Relaxed structures: NiSi

Shear strain was applied to NiSi between [010] and [100]. The strain is the decrease of the right angle between them, in hundredths of a radian. Only the atoms relaxed in the strained cells.

NiSi (Pnma), +1.5% shear strain between [010] and [100], relaxed in PBEsol (VASP):
{"group": "P2_1/c", "cell": {"a": 3.376, "b": 5.506, "c": 5.082, "beta": 90.86}, "sites": [["Ni", "4e", 0.25, 0.1872, 0.9903], ["Si", "4e", 0.2494, 0.5881, 0.8213]]}

NiSi (Pnma), +3% shear strain between [010] and [100], relaxed in PBEsol (VASP):
{"group": "P2_1/c", "cell": {"a": 3.376, "b": 5.506, "c": 5.082, "beta": 91.72}, "sites": [["Ni", "4e", 0.2499, 0.1872, 0.9904], ["Si", "4e", 0.2488, 0.5879, 0.8215]]}

NiSi (Pnma), +4.5% shear strain between [010] and [100], relaxed in PBEsol (VASP):
{"group": "P2_1/c", "cell": {"a": 3.376, "b": 5.506, "c": 5.083, "beta": 92.58}, "sites": [["Ni", "4e", 0.2499, 0.1871, 0.9906], ["Si", "4e", 0.2482, 0.5877, 0.8218]]}
